Relaxed structures: Zn3GeTe2F6

The amount of Bi in Zn3GeTe2F6 was varied, by putting it in place of one Te atom in cells of 48 and 24 atoms. In each cell the atoms and the lattice relaxed.

Zn3GeTe2F6 (C2), relaxed in vdW-DF3-opt2 (Quantum ESPRESSO):
{"group": "C2", "cell": {"a": 12.825, "b": 7.016, "c": 4.542, "beta": 94.23}, "sites": [["F", "4c", 0.0604, 0.428, 0.7389], ["F", "4c", 0.063, 0.8051, 0.7337], ["F", "4c", 0.1131, 0.6192, 0.2878], ["Ge", "2b", 0, 0.6129, 0.5], ["Te", "4c", 0.1775, 0.123, 0.2316], ["Zn", "2a", 0, 0.003, 0], ["Zn", "4c", 0.2154, 0.309, 0.7486]]}

Zn3GeTe2F6 (C2), relaxed in r2SCAN+D3(BJ) (our DFT code):
{"group": "C2", "cell": {"a": 12.711, "b": 6.998, "c": 4.507, "beta": 93.96}, "sites": [["F", "4c", 0.0607, 0.431, 0.736], ["F", "4c", 0.0616, 0.8031, 0.7338], ["F", "4c", 0.1125, 0.6206, 0.2884], ["Ge", "2b", 0, 0.6137, 0.5], ["Te", "4c", 0.1772, 0.1218, 0.2284], ["Zn", "2a", 0, 0.9974, 0], ["Zn", "4c", 0.2128, 0.3101, 0.7428]]}

Bi substituting for Te in Zn3GeTe2F6 (C2), 12.5% Bi, spin-polarized, relaxed in r2SCAN (our DFT code):
48
Lattice="0.329 7.0338 -4.5038 0.4475 -7.0791 -4.5599 -12.8616 0.1123 -0.2361" pbc="T T T"
Bi -9.849 0.883 -8.07
F -0.044 -1.356 -7.958
Zn -8.364 -1.3 -8.014
F -6.411 -0.553 -7.934
F -4.282 0.864 -7.818
Ge 0.56 -2.677 -6.863
Ge -5.785 0.77 -6.873
Zn -9.853 -4.719 -6.017
F -11.688 -3.851 -5.962
F -11.586 -1.247 -6.025
F -5.121 -4.916 -5.859
F -0.957 -2.58 -5.94
F -7.28 0.779 -5.941
F -11.68 3.178 -5.906
F -1.005 4.393 -5.886
Zn -3.137 -1.377 -5.791
F -5.049 -0.476 -5.799
F -5.139 2.148 -5.84
Zn -9.759 2.362 -5.832
Te -8.24 -2.688 -5.643
Te -1.796 0.855 -5.593
Te -8.234 4.433 -5.649
Zn -6.032 -3.604 -4.641
Zn 0.388 -0.029 -4.557
Zn -6.059 3.472 -4.642
Te -10.293 0.908 -3.679
Te -3.836 -2.691 -3.612
Te -3.891 4.393 -3.59
F -6.865 -4.987 -3.461
Zn -8.834 -1.277 -3.475
Zn -2.42 -4.878 -3.44
F -0.489 -4.005 -3.35
F -11.146 -2.584 -3.427
F -0.482 -1.405 -3.385
F -6.915 -0.463 -3.45
F -6.948 2.146 -3.432
Zn -2.5 2.2 -3.433
F -11.2 4.446 -3.389
F -4.736 0.902 -3.309
F -0.582 3.107 -3.343
Ge -6.237 0.823 -2.368
Ge 0.189 -2.715 -2.287
F -11.98 -1.265 -1.475
F -7.736 0.835 -1.438
Zn -3.581 -1.333 -1.284
F -5.509 -0.455 -1.321
Te -2.222 0.891 -1.095
Zn -12.819 0.201 -0.394

Bi substituting for Te in Zn3GeTe2F6 (C2), 12.5% Bi, spin-polarized, relaxed in PBEsol (our DFT code):
48
Lattice="0.3733 6.9764 -4.4864 0.4733 -7.0304 -4.5589 -12.9075 0.0936 -0.14" pbc="T T T"
Bi -9.823 0.87 -8.002
F -0.037 -1.371 -7.935
Zn -8.335 -1.294 -7.938
F -6.37 -0.587 -7.884
F -4.235 0.841 -7.757
Ge 0.61 -2.687 -6.838
Ge -5.753 0.756 -6.818
Zn -9.795 -4.726 -5.952
F -0.917 -2.61 -5.91
F -11.581 -1.248 -5.915
F -7.266 0.761 -5.896
F -0.966 4.34 -5.867
F -5.101 -4.866 -5.81
F -11.661 -3.882 -5.837
Zn -3.099 -1.385 -5.769
F -5.1 2.148 -5.784
Zn -9.732 2.316 -5.761
F -11.666 3.11 -5.779
F -5.024 -0.501 -5.73
Te -8.245 -2.667 -5.568
Te -1.78 0.842 -5.556
Te -8.228 4.388 -5.56
Zn -6.018 -3.546 -4.592
Zn 0.42 -0.009 -4.555
Zn -6.032 3.469 -4.581
Te -3.809 -2.672 -3.588
Te -10.29 0.88 -3.61
Te -3.849 4.352 -3.555
F -6.883 -4.934 -3.429
Zn -2.409 -4.851 -3.407
F -0.466 -4.002 -3.35
F -0.481 -1.375 -3.381
Zn -8.851 -1.292 -3.392
F -6.921 -0.492 -3.408
F -6.964 2.143 -3.391
Zn -2.479 2.162 -3.387
F -11.163 -2.58 -3.319
F -4.732 0.882 -3.255
F -0.543 3.024 -3.325
F -11.211 4.388 -3.276
Ge 0.202 -2.693 -2.279
Ge -6.248 0.81 -2.319
F -12.016 -1.249 -1.367
F -7.767 0.821 -1.401
Zn -3.583 -1.336 -1.269
F -5.53 -0.481 -1.26
Te -2.246 0.88 -1.058
Zn -12.893 0.193 -0.25

Bi substituting for Te in Zn3GeTe2F6 (C2), 12.5% Bi, spin-polarized, relaxed in r2SCAN+D3(BJ) (our DFT code):
48
Lattice="0.2922 7.0092 -4.4839 0.4203 -7.0515 -4.5336 -12.7009 0.1224 -0.3122" pbc="T T T"
Bi -9.755 0.897 -8.067
Zn -8.344 -1.32 -8.025
F -0.082 -1.331 -7.927
F -6.382 -0.551 -7.936
F -4.257 0.863 -7.823
Ge -5.761 0.764 -6.873
Ge 0.514 -2.658 -6.839
F -11.46 -1.226 -6.076
Zn -9.777 -4.71 -6.001
F -11.593 -3.818 -6.006
F -11.582 3.174 -5.955
F -5.074 -4.894 -5.861
F -1.002 -2.551 -5.911
F -7.254 0.781 -5.937
F -1.055 4.388 -5.856
Zn -3.106 -1.377 -5.775
F -5.03 -0.476 -5.798
F -5.105 2.14 -5.846
Zn -9.658 2.37 -5.84
Te -8.172 -2.677 -5.674
Te -8.159 4.44 -5.689
Te -1.804 0.864 -5.591
Zn -12.341 0.115 -4.851
Zn -5.986 -3.577 -4.65
Zn -6.016 3.476 -4.657
Te -10.191 0.929 -3.704
Te -3.813 -2.673 -3.606
Te -3.872 4.388 -3.585
F -6.81 -4.967 -3.475
F -10.998 -2.564 -3.501
Zn -8.768 -1.265 -3.53
F -6.838 -0.459 -3.478
F -11.054 4.438 -3.464
Zn -2.442 -4.875 -3.449
F -0.499 -1.394 -3.372
F -6.889 2.142 -3.449
Zn -2.53 2.18 -3.44
F -0.499 -3.989 -3.346
F -4.667 0.907 -3.337
F -0.599 3.107 -3.345
Ge -6.17 0.82 -2.39
Ge 0.176 -2.705 -2.283
F -11.817 -1.254 -1.548
F -7.667 0.833 -1.459
Zn -3.5 -1.342 -1.29
F -5.441 -0.452 -1.345
Te -2.183 0.894 -1.115
Zn -12.625 0.236 -0.487

Bi substituting for Te in Zn3GeTe2F6 (C2), 12.5% Bi, spin-polarized, relaxed in HSE06 (our DFT code):
48
Lattice="0.4387 7.0533 -4.5459 0.5066 -7.0985 -4.6089 -13.2306 0.0625 -0.0304" pbc="T T T"
F 0.076 -1.435 -8.009
Zn -8.417 -1.25 -7.989
Bi -10.067 0.828 -8.012
F -6.469 -0.544 -7.914
F -4.327 0.857 -7.774
Ge 0.672 -2.733 -6.892
Ge -5.832 0.778 -6.853
Zn -9.998 -4.643 -6.099
F -0.837 -2.659 -5.983
F -0.87 4.376 -5.952
F -11.872 -1.336 -5.86
F -7.329 0.776 -5.939
F -5.226 -4.948 -5.829
F -11.892 -3.957 -5.803
Zn -3.201 -1.367 -5.801
F -5.099 -0.481 -5.786
F -5.206 2.148 -5.802
Zn -9.947 2.322 -5.771
F -11.886 3.14 -5.758
Te -8.365 -2.674 -5.568
Te -1.769 0.833 -5.59
Te -8.372 4.398 -5.551
Zn -6.127 -3.632 -4.596
Zn 0.458 -0.068 -4.593
Zn -6.138 3.458 -4.582
Te -3.886 -2.712 -3.601
Te -10.524 0.848 -3.593
Te -3.914 4.377 -3.571
F -6.991 -4.988 -3.4
Zn -2.392 -4.871 -3.412
F -0.439 -1.416 -3.4
F -7.08 -0.474 -3.368
F -7.065 2.143 -3.368
Zn -2.454 2.201 -3.396
F -0.469 -4.028 -3.347
Zn -8.986 -1.307 -3.338
F -0.525 3.054 -3.314
F -11.494 -2.643 -3.22
F -4.885 0.873 -3.221
F -11.508 4.35 -3.147
Ge 0.217 -2.726 -2.291
Ge -6.385 0.814 -2.297
F -7.889 0.829 -1.386
F -12.361 -1.315 -1.271
F -5.664 -0.474 -1.253
Zn -3.738 -1.329 -1.244
Te -2.303 0.865 -1.033
Zn -0.012 0.048 -0.102

Bi substituting for Te in Zn3GeTe2F6 (C2), 25% Bi, relaxed in r2SCAN (our DFT code):
24
Lattice="0.0056 -7.2376 -0.0161 -6.5361 -3.6123 -0.141 0.7761 -0.0258 -8.7983" pbc="T T T"
Zn 0.762 -0.097 -8.761
Bi -3.525 -2.839 -7.852
Zn -1.987 -4.964 -7.712
F -0.137 -1.552 -7.691
F -4.425 -6.412 -7.644
F -0.054 -4.173 -7.636
Ge -5.943 -6.447 -6.747
Zn -3.301 -8.451 -5.667
F -5.267 -5.062 -5.719
F -0.903 -2.803 -5.677
F -5.218 -7.689 -5.636
Te -1.787 -6.366 -5.415
Zn -6.136 -3.698 -4.554
Te -3.928 -2.771 -3.507
Zn -2.398 -4.91 -3.3
F -0.504 -4.1 -3.287
F -0.503 -1.471 -3.291
F -4.838 -6.393 -3.241
Ge 0.165 -2.798 -2.215
Zn -3.789 -8.414 -1.292
F -5.695 -7.711 -1.284
F -5.699 -5.087 -1.3
F -1.363 -2.788 -1.334
Te -2.205 -6.38 -1.065

Bi substituting for Te in Zn3GeTe2F6 (C2), 25% Bi, relaxed in PBEsol (our DFT code):
24
Lattice="0.012 -7.1825 -0.0309 -6.5407 -3.5794 -0.1018 0.84 -0.0443 -8.8065" pbc="T T T"
Zn 0.827 -0.085 -8.775
Bi -3.458 -2.82 -7.837
Zn -1.945 -4.95 -7.705
F 0.006 -4.184 -7.651
F -0.1 -1.54 -7.711
F -4.364 -6.371 -7.605
Ge -5.9 -6.405 -6.717
Zn -3.246 -8.397 -5.679
F -5.219 -5.002 -5.69
F -0.871 -2.796 -5.693
F -5.177 -7.654 -5.591
Te -1.761 -6.311 -5.401
Zn -6.11 -3.643 -4.525
Te -3.889 -2.756 -3.504
Zn -2.385 -4.89 -3.277
F -0.475 -4.102 -3.299
F -0.487 -1.449 -3.302
F -4.802 -6.356 -3.194
Ge 0.186 -2.784 -2.217
Zn -3.765 -8.369 -1.335
F -5.678 -5.028 -1.261
F -1.363 -2.777 -1.349
F -5.684 -7.68 -1.236
Te -2.212 -6.332 -1.047

Bi substituting for Te in Zn3GeTe2F6 (C2), 25% Bi, relaxed in vdW-DF3-opt2 (Quantum ESPRESSO):
24
Lattice="0.0085 -7.2377 -0.0104 -6.4892 -3.6095 -0.1821 0.7121 -0.0192 -8.8206" pbc="T T T"
Zn 0.706 -0.038 -8.776
Bi -3.549 -2.808 -7.865
Zn -2.087 -4.977 -7.786
F -4.399 -6.411 -7.717
F -0.094 -4.191 -7.675
F -0.213 -1.534 -7.707
Ge -5.94 -6.45 -6.806
F -5.23 -5.047 -5.774
F -5.224 -7.715 -5.681
F -0.971 -2.804 -5.681
Zn -3.252 -8.472 -5.639
Te -1.8 -6.346 -5.468
Zn -6.118 -3.647 -4.607
Te -3.929 -2.758 -3.507
Zn -2.461 -4.925 -3.356
F -4.785 -6.386 -3.305
F -0.514 -4.117 -3.313
F -0.554 -1.451 -3.298
Ge 0.148 -2.799 -2.221
Zn -3.729 -8.428 -1.262
F -5.675 -7.732 -1.315
F -5.633 -5.069 -1.346
F -1.403 -2.785 -1.327
Te -2.181 -6.367 -1.109

Bi substituting for Te in Zn3GeTe2F6 (C2), 25% Bi, relaxed in r2SCAN+D3(BJ) (our DFT code):
24
Lattice="0.0071 -7.2084 -0.0116 -6.4604 -3.5961 -0.1806 0.7097 -0.0205 -8.7424" pbc="T T T"
Zn 0.692 -0.075 -8.706
Bi -3.539 -2.82 -7.814
Zn -2.032 -4.95 -7.683
F -4.395 -6.383 -7.643
F -0.097 -4.154 -7.6
F -0.191 -1.538 -7.64
Ge -5.914 -6.42 -6.745
F -5.227 -5.042 -5.719
Zn -3.278 -8.428 -5.632
F -5.199 -7.665 -5.636
F -0.95 -2.787 -5.634
Te -1.794 -6.336 -5.404
Zn -6.089 -3.664 -4.566
Te -3.91 -2.75 -3.491
F -4.777 -6.358 -3.267
Zn -2.41 -4.889 -3.306
F -0.511 -4.084 -3.278
F -0.527 -1.458 -3.27
Ge 0.149 -2.785 -2.203
Zn -3.744 -8.383 -1.276
F -5.646 -7.682 -1.311
F -5.632 -5.063 -1.329
F -1.38 -2.774 -1.322
Te -2.18 -6.348 -1.085

Bi substituting for Te in Zn3GeTe2F6 (C2), 25% Bi, relaxed in HSE06 (our DFT code):
24
Lattice="0.0475 -7.173 -0.0538 -6.6389 -3.5432 -0.0742 0.9113 -0.0753 -9.0513" pbc="T T T"
Bi -3.458 -2.815 -8.01
Zn -1.866 -4.942 -7.91
F 0.01 -1.557 -7.919
F -4.402 -6.325 -7.769
F 0.079 -4.174 -7.822
Ge -5.917 -6.364 -6.876
F -5.28 -4.958 -5.851
F -0.773 -2.791 -5.881
Zn -3.269 -8.413 -5.842
F -5.179 -7.58 -5.753
Te -1.737 -6.315 -5.537
Zn 0.451 -0.105 -4.554
Te -3.929 -2.767 -3.601
Zn -2.366 -4.912 -3.36
F -0.426 -1.482 -3.377
F -0.459 -4.096 -3.348
F -4.887 -6.344 -3.22
Ge 0.211 -2.797 -2.277
Zn -3.836 -8.365 -1.478
F -1.313 -2.783 -1.403
F -5.737 -7.637 -1.278
F -5.777 -5.011 -1.29
Te -2.232 -6.333 -1.048
Zn 0.002 -0.061 -0.019
